Relaxed structures: GdNiP

In GdNiP, one P atom in 12 was replaced by Se or Sb. All runs used one cell of 36 atoms, in which the atoms and the lattice relaxed.

Se substituting for P in GdNiP (P63/mmc), 1 in 12, spin-polarized, relaxed in PBEsol:
{"group": "P31m", "cell": {"a": 6.739, "c": 15.399}, "sites": [["Gd", "3c", 0, 0.6618, 0.7526], ["Gd", "3c", 0, 0.6619, 0.4975], ["Gd", "3c", 0, 0.6667, 0.2494], ["Gd", "3c", 0, 0.6667, 0.0005], ["Ni", "1a", 0, 0, 0.1269], ["Ni", "1a", 0, 0, 0.3735], ["Ni", "2b", "1/3", "2/3", 0.127], ["Ni", "2b", "1/3", "2/3", 0.372], ["Ni", "3c", 0, 0.333, 0.8732], ["Ni", "3c", 0, 0.3452, 0.6274], ["P", "1a", 0, 0, 0.8756], ["P", "2b", "1/3", "2/3", 0.6232], ["P", "2b", "1/3", "2/3", 0.8777], ["P", "3c", 0, 0.3325, 0.3759], ["P", "3c", 0, 0.3333, 0.1234], ["Se", "1a", 0, 0, 0.624]]}

Sb substituting for P in GdNiP (P63/mmc), 1 in 12, spin-polarized, relaxed in PBEsol:
{"group": "P31m", "cell": {"a": 6.776, "c": 15.473}, "sites": [["Gd", "3c", 0, 0.6568, 0.4937], ["Gd", "3c", 0, 0.6584, 0.7563], ["Gd", "3c", 0, 0.6669, 0.0018], ["Gd", "3c", 0, 0.6673, 0.248], ["Ni", "1a", 0, 0, 0.1272], ["Ni", "1a", 0, 0, 0.3717], ["Ni", "2b", "1/3", "2/3", 0.1277], ["Ni", "2b", "1/3", "2/3", 0.369], ["Ni", "3c", 0, 0.3327, 0.8763], ["Ni", "3c", 0, 0.3589, 0.6278], ["P", "1a", 0, 0, 0.8783], ["P", "2b", "1/3", "2/3", 0.6229], ["P", "2b", "1/3", "2/3", 0.8803], ["P", "3c", 0, 0.332, 0.373], ["P", "3c", 0, 0.3335, 0.123], ["Sb", "1a", 0, 0, 0.6232]]}
